Relaxed structures: LaPtGe2Si

In LaPtGe2Si, every Si atom was replaced by Al, As or Sn. Each began in the structure of LaPtGe2Si, and the atoms and the lattice relaxed within its symmetry.

LaPtGe2Al (I4mm), relaxed in PBEsol (our DFT code):
{"group": "I4mm", "cell": {"a": 4.467, "c": 9.898}, "sites": [["Al", "2a", 0, 0, 0.4028], ["Ge", "4b", 0, 0.5, 0.2604], ["La", "2a", 0, 0, 0.0054], ["Pt", "2a", 0, 0, 0.6459]]}

LaPtGe2Al (I4mm), relaxed in AM05 (VASP):
{"group": "I4mm", "cell": {"a": 4.462, "c": 9.917}, "sites": [["Al", "2a", 0, 0, 0.4035], ["Ge", "4b", 0, 0.5, 0.2603], ["La", "2a", 0, 0, 0.0049], ["Pt", "2a", 0, 0, 0.646]]}

LaPtGe2Al (I4mm), relaxed in r2SCAN+SOC (our DFT code):
{"group": "I4mm", "cell": {"a": 4.503, "c": 9.924}, "sites": [["Al", "2a", 0, 0, 0.402], ["Ge", "4b", 0, 0.5, 0.2605], ["La", "2a", 0, 0, 0.0061], ["Pt", "2a", 0, 0, 0.6459]]}

LaPtGe2Al (I4mm), relaxed in OFR2 (VASP):
{"group": "I4mm", "cell": {"a": 4.486, "c": 9.858}, "sites": [["Al", "2a", 0, 0, 0.4015], ["Ge", "4b", 0, 0.5, 0.2605], ["La", "2a", 0, 0, 0.0066], ["Pt", "2a", 0, 0, 0.6459]]}

LaPtGe2Al (I4mm), relaxed in HSE06 (our DFT code):
{"group": "I4mm", "cell": {"a": 4.486, "c": 9.972}, "sites": [["Al", "2a", 0, 0, 0.404], ["Ge", "4b", 0, 0.5, 0.2601], ["La", "2a", 0, 0, 0.0047], ["Pt", "2a", 0, 0, 0.6461]]}

LaPtGe2As (I4mm), relaxed in PBEsol (our DFT code):
{"group": "I4mm", "cell": {"a": 4.579, "c": 9.557}, "sites": [["As", "2a", 0, 0, 0.396], ["Ge", "4b", 0, 0.5, 0.2605], ["La", "2a", 0, 0, 0.0017], ["Pt", "2a", 0, 0, 0.6563]]}

LaPtGe2As (I4mm), relaxed in AM05 (VASP):
{"group": "I4mm", "cell": {"a": 4.575, "c": 9.566}, "sites": [["As", "2a", 0, 0, 0.3965], ["Ge", "4b", 0, 0.5, 0.2605], ["La", "2a", 0, 0, 0.0015], ["Pt", "2a", 0, 0, 0.656]]}

LaPtGe2As (I4mm), relaxed in r2SCAN+SOC (our DFT code):
{"group": "I4mm", "cell": {"a": 4.627, "c": 9.58}, "sites": [["As", "2a", 0, 0, 0.3948], ["Ge", "4b", 0, 0.5, 0.2602], ["La", "2a", 0, 0, 0.0014], ["Pt", "2a", 0, 0, 0.6584]]}

LaPtGe2As (I4mm), relaxed in OFR2 (VASP):
{"group": "I4mm", "cell": {"a": 4.606, "c": 9.492}, "sites": [["As", "2a", 0, 0, 0.394], ["Ge", "4b", 0, 0.5, 0.2604], ["La", "2a", 0, 0, 0.0025], ["Pt", "2a", 0, 0, 0.6577]]}

LaPtGe2As (I4mm), relaxed in HSE06 (our DFT code):
{"group": "I4mm", "cell": {"a": 4.606, "c": 9.592}, "sites": [["As", "2a", 0, 0, 0.3958], ["Ge", "4b", 0, 0.5, 0.2608], ["La", "2a", 0, 0, 0.0004], ["Pt", "2a", 0, 0, 0.6573]]}

LaPtGe2Sn (I4mm), relaxed in PBEsol (our DFT code):
{"group": "I4mm", "cell": {"a": 4.635, "c": 10.085}, "sites": [["Ge", "4b", 0, 0.5, 0.2536], ["La", "2a", 0, 0, 0.9978], ["Pt", "2a", 0, 0, 0.6636], ["Sn", "2a", 0, 0, 0.4064]]}

LaPtGe2Sn (I4mm), relaxed in AM05 (VASP):
{"group": "I4mm", "cell": {"a": 4.634, "c": 10.091}, "sites": [["Ge", "4b", 0, 0.5, 0.2534], ["La", "2a", 0, 0, 0.9975], ["Pt", "2a", 0, 0, 0.6635], ["Sn", "2a", 0, 0, 0.4073]]}

LaPtGe2Sn (I4mm), relaxed in r2SCAN+SOC (our DFT code):
{"group": "I4mm", "cell": {"a": 4.676, "c": 10.12}, "sites": [["Ge", "4b", 0, 0.5, 0.2537], ["La", "2a", 0, 0, 0.9972], ["Pt", "2a", 0, 0, 0.6645], ["Sn", "2a", 0, 0, 0.4059]]}

LaPtGe2Sn (I4mm), relaxed in OFR2 (VASP):
{"group": "I4mm", "cell": {"a": 4.652, "c": 10.046}, "sites": [["Ge", "4b", 0, 0.5, 0.2536], ["La", "2a", 0, 0, 0.9982], ["Pt", "2a", 0, 0, 0.6641], ["Sn", "2a", 0, 0, 0.4054]]}

LaPtGe2Sn (I4mm), relaxed in HSE06 (our DFT code):
{"group": "I4mm", "cell": {"a": 4.659, "c": 10.152}, "sites": [["Ge", "4b", 0, 0.5, 0.2543], ["La", "2a", 0, 0, 0.9957], ["Pt", "2a", 0, 0, 0.6642], ["Sn", "2a", 0, 0, 0.4065]]}

LaPtGe2Sn (I4mm), relaxed in rev-vdW-DF2 (CP2K):
{"group": "I4mm", "cell": {"a": 4.731, "c": 10.286}, "sites": [["Ge", "4b", 0, 0.5, 0.2523], ["La", "2a", 0, 0, 0.9968], ["Pt", "2a", 0, 0, 0.665], ["Sn", "2a", 0, 0, 0.4085]]}

LaPtGe2Al (I4mm), held on the lattice of LaPtGe2Si, relaxed in r2SCAN (our DFT code):
{"group": "I4mm", "cell": {"a": 4.486, "c": 9.732}, "sites": [["Al", "2a", 0, 0, 0.3997], ["Ge", "4b", 0, 0.5, 0.2608], ["La", "2a", 0, 0, 0.0075], ["Pt", "2a", 0, 0, 0.6461]]}

LaPtGe2Al (I4mm), held on the lattice of LaPtGe2Si, relaxed in PBEsol (our DFT code):
{"group": "I4mm", "cell": {"a": 4.448, "c": 9.684}, "sites": [["Al", "2a", 0, 0, 0.4005], ["Ge", "4b", 0, 0.5, 0.2608], ["La", "2a", 0, 0, 0.0067], ["Pt", "2a", 0, 0, 0.6463]]}

LaPtGe2Al (I4mm), held on the lattice of LaPtGe2Si, relaxed in AM05 (VASP):
{"group": "I4mm", "cell": {"a": 4.441, "c": 9.702}, "sites": [["Al", "2a", 0, 0, 0.4012], ["Ge", "4b", 0, 0.5, 0.2606], ["La", "2a", 0, 0, 0.0063], ["Pt", "2a", 0, 0, 0.6462]]}

LaPtGe2Al (I4mm), held on the lattice of LaPtGe2Si, relaxed in r2SCAN+SOC (our DFT code):
{"group": "I4mm", "cell": {"a": 4.484, "c": 9.727}, "sites": [["Al", "2a", 0, 0, 0.4], ["Ge", "4b", 0, 0.5, 0.2608], ["La", "2a", 0, 0, 0.0072], ["Pt", "2a", 0, 0, 0.6462]]}

LaPtGe2Al (I4mm), held on the lattice of LaPtGe2Si, relaxed in OFR2 (VASP):
{"group": "I4mm", "cell": {"a": 4.466, "c": 9.668}, "sites": [["Al", "2a", 0, 0, 0.3996], ["Ge", "4b", 0, 0.5, 0.2608], ["La", "2a", 0, 0, 0.0077], ["Pt", "2a", 0, 0, 0.6461]]}

LaPtGe2Al (I4mm), held on the lattice of LaPtGe2Si, relaxed in HSE06 (our DFT code):
{"group": "I4mm", "cell": {"a": 4.462, "c": 9.755}, "sites": [["Al", "2a", 0, 0, 0.4017], ["Ge", "4b", 0, 0.5, 0.2604], ["La", "2a", 0, 0, 0.0063], ["Pt", "2a", 0, 0, 0.6463]]}
